Relaxed structures: Ge7Si

One point defect at a time was put into Ge7Si: Ge vacancy (site 3 of 5); Ge vacancy (site 4 of 5); O interstitial. The perfect cell has 32 atoms. Its lattice was held, and the atoms relaxed.

Ge7Si (Cmm2), relaxed in PBEsol (GPAW):
{"group": "Cmm2", "cell": {"a": 7.963, "b": 13.132, "c": 6.895}, "sites": [["Ge", "4e", 0, 0.0941, 0.1603], ["Ge", "4e", 0, 0.341, 0.8332], ["Ge", "4e", 0, 0.4061, 0.167], ["Ge", "8f", 0.2466, 0.0942, 0.6697], ["Ge", "8f", 0.2488, 0.1561, 0.3336], ["Si", "4e", 0, 0.1565, 0.8328]]}

A neutral Ge vacancy (site 3 of 5) in Ge7Si (Cmm2), 32-atom cell, relaxed in PBEsol (GPAW):
31
Lattice="-7.9628 0 0 3.9814 -6.5658 6.8946 3.9814 6.5658 6.8946" pbc="T T T"
Ge -5.962 1.234 2.252
Ge -2 1.234 2.252
Ge -5.934 -1.263 2.366
Ge -2.029 -1.263 2.366
Ge -2.034 1.972 4.613
Ge 2.034 1.972 4.613
Ge -2.27 -1.887 4.816
Ge 2.27 -1.887 4.816
Ge -3.981 -5.356 5.716
Ge 0 -1.273 5.696
Ge 0 1.196 5.738
Ge -3.981 5.309 5.733
Ge 0 -5.276 5.767
Ge -3.981 0.882 5.766
Ge 0 5.346 5.778
Si 3.981 -1.943 7.771
Ge 3.981 -4.402 7.999
Ge 0 -2.063 8.031
Si 3.981 1.969 7.995
Ge 0 2.097 8.028
Si 0 -4.501 8.054
Ge 3.981 4.422 8.071
Si 0 4.531 8.06
Ge -2.057 -1.236 9.11
Ge 2.057 -1.236 9.11
Ge -2.008 1.258 9.19
Ge 2.008 1.258 9.19
Ge 2.01 -2.093 11.469
Ge 5.952 -2.093 11.469
Ge 1.981 2.164 11.5
Ge 5.982 2.164 11.5

A neutral Ge vacancy (site 4 of 5) in Ge7Si (Cmm2), 32-atom cell, relaxed in PBEsol (GPAW):
31
Lattice="-7.9628 0 0 3.9814 -6.5658 6.8946 3.9814 6.5658 6.8946" pbc="T T T"
Ge -5.948 -1.231 2.269
Ge -2.021 -1.152 2.315
Ge -5.95 1.258 2.278
Ge -2.017 1.369 2.535
Ge -2.006 -2.063 4.617
Ge 1.993 -1.994 4.617
Ge 1.993 2.028 4.623
Ge -1.959 4.081 4.624
Ge -3.769 1.389 5.608
Ge -0.249 1.425 5.55
Ge -3.981 -5.391 5.749
Ge -0.028 -1.103 5.728
Ge -3.921 5.235 5.717
Ge 0.014 -5.375 5.81
Ge -3.971 -1.126 5.783
Ge -0.032 5.251 5.767
Ge -0.007 -2.061 8.019
Si 3.993 -2.039 8.03
Si 3.986 2.036 7.978
Ge -0.003 2.071 7.977
Si 0.027 -4.501 8.096
Ge 3.949 -4.478 8.08
Si 0.017 4.513 8.071
Ge 3.957 4.478 8.068
Ge 2.021 -1.338 9.236
Ge -2.014 -1.223 9.182
Ge 2.02 1.172 9.154
Ge -2.018 1.262 9.16
Ge 5.972 -2.071 11.492
Ge 2.008 2.032 11.501
Ge 5.965 2.061 11.502

A neutral O interstitial in Ge7Si (Cmm2), 32-atom cell, relaxed in PBEsol (GPAW):
33
Lattice="-7.9628 0 0 3.9814 -6.5658 6.8946 3.9814 6.5658 6.8946" pbc="T T T"
Ge -5.976 1.267 2.301
Ge -2.037 1.275 2.285
Ge -5.713 -1.186 2.376
Ge -1.576 -1.133 2.435
Ge -2.098 -2.083 4.616
Ge 1.969 -2.071 4.644
Ge 1.93 2.046 4.632
Ge -2.067 2.087 4.586
Ge -0.237 5.333 5.645
Ge -0.084 -1.272 5.718
Ge -0.088 1.184 5.716
Ge -4.043 -5.344 5.757
Ge -0.076 -5.342 5.77
Ge -4.031 -1.209 5.838
Ge -4.031 1.264 5.805
Ge -4.078 5.328 5.811
Si -0.162 4.374 7.815
Si -0.04 -4.528 8.033
Ge 3.948 -4.456 8.044
Ge -0.046 -2.1 8.015
Ge -0.206 1.994 8.011
O 1.453 4.625 8.002
Si 3.963 -2.046 8.082
Si 3.915 2.084 8.071
Ge 4.29 4.484 8.101
Ge 1.948 -1.187 9.088
Ge 1.89 1.3 9.126
Ge -2.038 -1.302 9.24
Ge -2.15 1.148 9.202
Ge 1.797 -2.02 11.368
Ge 1.922 2.032 11.474
Ge 5.907 2.027 11.491
Ge 5.845 -2.063 11.574
